Relaxed structures: InGaAsSb

Biaxial strain was applied to InGaAsSb in the (001) plane. Positive strain is tensile. Indices refer to the conventional cell of the ordered crystal (Pmm2). On the tetragonal axes of the simpler crystal in which Ga and In aren't told apart, (001) is of the type {001}. The atoms and the rest of the lattice relaxed, so that the only stress is the imposed one.

InGaAsSb (Pmm2), -3% biaxial strain in the (001) plane, relaxed in PBEsol (VASP):
{"group": "Pmm2", "cell": {"a": 4.158, "b": 4.197, "c": 6.305}, "sites": [["As", "1c", 0.5, 0, 0.2327], ["Ga", "1a", 0, 0, 0.0157], ["In", "1d", 0.5, 0.5, 0.482], ["Sb", "1b", 0, 0.5, 0.7695]]}

InGaAsSb (Pmm2), -1.5% biaxial strain in the (001) plane, relaxed in PBEsol (VASP):
{"group": "Pmm2", "cell": {"a": 4.222, "b": 4.262, "c": 6.215}, "sites": [["As", "1c", 0.5, 0, 0.2329], ["Ga", "1a", 0, 0, 0.0156], ["In", "1d", 0.5, 0.5, 0.4819], ["Sb", "1b", 0, 0.5, 0.7696]]}

InGaAsSb (Pmm2), +1.5% biaxial strain in the (001) plane, relaxed in PBEsol (VASP):
{"group": "Pmm2", "cell": {"a": 4.351, "b": 4.391, "c": 6.03}, "sites": [["As", "1c", 0.5, 0, 0.2331], ["Ga", "1a", 0, 0, 0.0156], ["In", "1d", 0.5, 0.5, 0.4816], ["Sb", "1b", 0, 0.5, 0.7698]]}

InGaAsSb (Pmm2), +3% biaxial strain in the (001) plane, relaxed in PBEsol (VASP):
{"group": "Pmm2", "cell": {"a": 4.415, "b": 4.456, "c": 5.93}, "sites": [["As", "1c", 0.5, 0, 0.233], ["Ga", "1a", 0, 0, 0.0157], ["In", "1d", 0.5, 0.5, 0.4814], ["Sb", "1b", 0, 0.5, 0.7698]]}

InGaAsSb (Pmm2), +3% biaxial strain in the (001) plane, other dimensions held, relaxed in PBEsol (VASP):
{"group": "Pmm2", "cell": {"a": 4.415, "b": 4.456, "c": 6.124}, "sites": [["As", "1c", 0.5, 0, 0.2337], ["Ga", "1a", 0, 0, 0.0151], ["In", "1d", 0.5, 0.5, 0.482], ["Sb", "1b", 0, 0.5, 0.7692]]}
